Crystal record: MgTiO3 (Cmc21)

MgTiO3 was derived from ZnTiO3 (Cmc21) by replacing Zn by Mg.

We optimised the atoms and lattice with plane-wave r2SCAN in our DFT code, keeping the symmetry. We then ran the hybrid HSE06 (our DFT code) on the result. For comparison we relaxed it with PBEsol (our DFT code).

Computing times, on virtual CPUs of a shared AMD EPYC server
Method | k-points | One run
r2SCAN (our DFT code) | 9×5×9 | 78 s on 1 CPU
PBEsol (our DFT code) | 9×5×9 | 39 s on 1 CPU
SCAN+rVV10 (VASP) | 9×5×9 | not given
r2SCAN+D3(BJ) (our DFT code) | 9×5×9 | 33 s on 1 CPU
HSE06 (our DFT code) | 5×3×5 | 52 s on 1 CPU
HSE12 (our DFT code) | 5×3×5 | 54 s on 1 CPU
RPA@r2SCAN (VASP) | n/a | not given
One run is the wall time to compute the 10-atom cell from scratch, at fixed geometry with those k-points, plus any analysis of its bands, orbitals and charges, which differs between methods. The RPA's time for a cell covers about twenty starts of its program, on the primitive cell and several k-meshes, which count as one run.

A static permittivity above about 25 can be sensitive to the pseudopotential for Ti. Programs then differ by 10 to 40%, and two that agree can share an error.

The crystal is orthorhombic (Cmc21). Its primitive cell in POSCAR format:
MgTiO3
1.0
0 0 -2.9464
0 -5.006 0
-6.9858 0 -1.4732
O Ti Mg
6 2 2
Direct
0.112 0.8228 0.776
0.888 0.3228 0.224
0.2271 0.2252 0.5459
0.7729 0.7252 0.4541
0.4459 0.7339 0.1081
0.5541 0.2339 0.8919
0.329 0.5219 0.342
0.671 0.0219 0.658
0.0274 0.5049 0.9453
0.9726 0.0049 0.0547

Method | Band gap (eV) | Formation energy (eV/atom) | Volume per atom (Å³) | Mean static permittivity
r2SCAN | 2.91 | −3.156 | 10.30 | 148.7
HSE06 | 4.11 | n/a | n/a | n/a
PBEsol | 2.53 | −2.952 | 10.27 | 335.4

In r2SCAN the gap is direct; the valence edge is mainly O p; the conduction edge is mainly Ti d. In VASP, PBEsol gives a mean static permittivity of 191.3 (while in our DFT code it gives 335.4). Local-orbital vdW-DF2 in the program SIESTA disagrees on the volume per atom, giving 11.10 Å³.

A sample of this composition has been made, with a cell that fits R-3 (Sánchez-Zambrano et al., 2022).

At 0 K, r2SCAN finds no imaginary vibration at the zone centre, though the machine-learned potential MACE-MPA-0 finds it unstable, with imaginary vibration at the zone centre (down to 93i cm⁻¹). The RPA's numerical error is about 5 meV per atom in a crystal with a clear gap and 15 in one without, or at times three times that, so it doesn't resolve smaller differences. In RPA@r2SCAN (VASP), at the r2SCAN geometry, this crystal's formation energy from the elements is −3.112 eV/atom.